Magnetic moments of Sr3Mn4Al4 (I-43m)

The starting structure is that of Eu3Ni4Ga4 (I-43m), with Ni replaced by Mn, Eu replaced by Sr, and Ga replaced by Al.

VASP relaxed the atoms and the lattice in PBE, with PBE PAW potentials (Al, Mn_pv, Sr_sv), a 520 eV cutoff, Gaussian smearing of 0.1 eV and 5×5×5 k-points along the computed cell's own vectors. The spins are collinear and spin–orbit coupling is left out, so no moment has an orbital part. An atom's moment is the part within a sphere round it, so the atoms' moments needn't add up to the cell's. In a test, such moments on V to Ni lay typically 0.2 to 0.4 μB from measured ordered moments. In a test, a search of spin orders like the one below ended with antiparallel spins for three in four known antiferromagnets, and with parallel ones for seven in eight ferromagnets.

Computing times, on virtual CPUs of a shared Intel Xeon server
Method | k-points | Work | Runs | Total CPU time
PBE (VASP) | 5×5×5 | 1 cell of 11 atoms, relaxed | 9 | 2.8 h
A total includes any relaxation, mostly from another method's geometry, and further runs for band edges, spin states, other properties or references, whose cells and meshes can differ.

The PBE formation energy is against the pure elements, each relaxed by the same method, and has no fitted corrections. In a test on known compounds, such values lay typically 0.05 eV per atom from measured enthalpies, and over 0.18 in one case of ten. It doesn't show whether the crystal is stable against other compounds.

The crystal is cubic (I-43m). Its 11-atom cell in POSCAR format:
Sr3Mn4Al4
1.0
-3.9569 3.9569 3.9569
3.9569 -3.9569 3.9569
3.9569 3.9569 -3.9569
Al Mn Sr
4 4 3
Direct
0 0 0.6097
0.3903 0.3903 0.3903
0 0.6097 0
0.6097 0 0
0 0 0.2293
0.7707 0.7707 0.7707
0.2293 0 0
0 0.2293 0
0.5 0 0.5
0 0.5 0.5
0.5 0.5 0

Spin moments in μB, in the same order of atoms:
PBE: −0.07 −0.07 −0.07 −0.07 2.71 2.71 2.71 2.71 −0.04 −0.04 −0.04

Net spin moment of the 11-atom cell: PBE gives 10.19 μB
Formation energy: PBE gives 0.010 eV/atom
Volume: PBE gives 22.53 Å³ per atom

In PBE the state given has parallel spins, and no gap or one of under 0.1 eV. Its spins started with sizes of 4 μB on Mn. The crystal was first relaxed from a start with parallel spins, and two other patterns of signs were then tried at that geometry. The first state is the one given. The nearest other had antiparallel spins that cancel, and lay 29 meV per atom of Mn above it. An order that wasn't tried may lie lower. The relaxation kept the symmetry of the atoms and their starting spins. Any distortions of under 0.02 Å were then averaged out.